Relaxed structures: Co3Ni

Biaxial strain was applied to Co3Ni in the (0001) plane. Positive strain is tensile. Indices refer to the conventional cell of the ordered crystal (R-3m). On the cubic axes of the simpler crystal in which Co and Ni aren't told apart, (0001) is of the type {111}. The atoms and the rest of the lattice relaxed, so that the only stress is the imposed one.

Co3Ni (R-3m), spin-polarized, relaxed in AM05 (SIESTA):
{"group": "R-3m", "cell": {"a": 2.443, "c": 24.003}, "sites": [["Co", "3b", 0, 0, 0.5], ["Co", "6c", 0, 0, 0.2496], ["Ni", "3a", 0, 0, 0]]}

Co3Ni (R-3m), -3% biaxial strain in the (0001) plane, spin-polarized, relaxed in PBEsol (Quantum ESPRESSO):
{"group": "R-3m", "cell": {"a": 2.374, "c": 24.456}, "sites": [["Co", "3b", 0, 0, 0.5], ["Co", "6c", 0, 0, 0.2496], ["Ni", "3a", 0, 0, 0]]}

Co3Ni (R-3m), -3% biaxial strain in the (0001) plane, spin-polarized, relaxed in AM05 (SIESTA):
{"group": "R-3m", "cell": {"a": 2.37, "c": 24.376}, "sites": [["Co", "3b", 0, 0, 0.5], ["Co", "6c", 0, 0, 0.2496], ["Ni", "3a", 0, 0, 0]]}

Co3Ni (R-3m), -1.5% biaxial strain in the (0001) plane, spin-polarized, relaxed in PBEsol (Quantum ESPRESSO):
{"group": "R-3m", "cell": {"a": 2.41, "c": 24.253}, "sites": [["Co", "3b", 0, 0, 0.5], ["Co", "6c", 0, 0, 0.2496], ["Ni", "3a", 0, 0, 0]]}

Co3Ni (R-3m), -1.5% biaxial strain in the (0001) plane, spin-polarized, relaxed in AM05 (SIESTA):
{"group": "R-3m", "cell": {"a": 2.406, "c": 24.181}, "sites": [["Co", "3b", 0, 0, 0.5], ["Co", "6c", 0, 0, 0.2496], ["Ni", "3a", 0, 0, 0]]}

Co3Ni (R-3m), +1.5% biaxial strain in the (0001) plane, spin-polarized, relaxed in PBEsol (Quantum ESPRESSO):
{"group": "R-3m", "cell": {"a": 2.484, "c": 23.849}, "sites": [["Co", "3b", 0, 0, 0.5], ["Co", "6c", 0, 0, 0.2495], ["Ni", "3a", 0, 0, 0]]}

Co3Ni (R-3m), +1.5% biaxial strain in the (0001) plane, spin-polarized, relaxed in AM05 (SIESTA):
{"group": "R-3m", "cell": {"a": 2.48, "c": 23.809}, "sites": [["Co", "3b", 0, 0, 0.5], ["Co", "6c", 0, 0, 0.2495], ["Ni", "3a", 0, 0, 0]]}

Co3Ni (R-3m), +3% biaxial strain in the (0001) plane, spin-polarized, relaxed in PBEsol (Quantum ESPRESSO):
{"group": "R-3m", "cell": {"a": 2.521, "c": 23.651}, "sites": [["Co", "3b", 0, 0, 0.5], ["Co", "6c", 0, 0, 0.2494], ["Ni", "3a", 0, 0, 0]]}

Co3Ni (R-3m), +3% biaxial strain in the (0001) plane, spin-polarized, relaxed in AM05 (SIESTA):
{"group": "R-3m", "cell": {"a": 2.516, "c": 23.636}, "sites": [["Co", "3b", 0, 0, 0.5], ["Co", "6c", 0, 0, 0.2494], ["Ni", "3a", 0, 0, 0]]}

Co3Ni (R-3m), +3% biaxial strain in the (0001) plane, other dimensions held, spin-polarized, relaxed in PBEsol (Quantum ESPRESSO):
{"group": "R-3m", "cell": {"a": 2.521, "c": 24.051}, "sites": [["Co", "3b", 0, 0, 0.5], ["Co", "6c", 0, 0, 0.2494], ["Ni", "3a", 0, 0, 0]]}

Co3Ni (R-3m), +3% biaxial strain in the (0001) plane, other dimensions held, spin-polarized, relaxed in AM05 (SIESTA):
{"group": "R-3m", "cell": {"a": 2.516, "c": 24.005}, "sites": [["Co", "3b", 0, 0, 0.5], ["Co", "6c", 0, 0, 0.2496], ["Ni", "3a", 0, 0, 0]]}
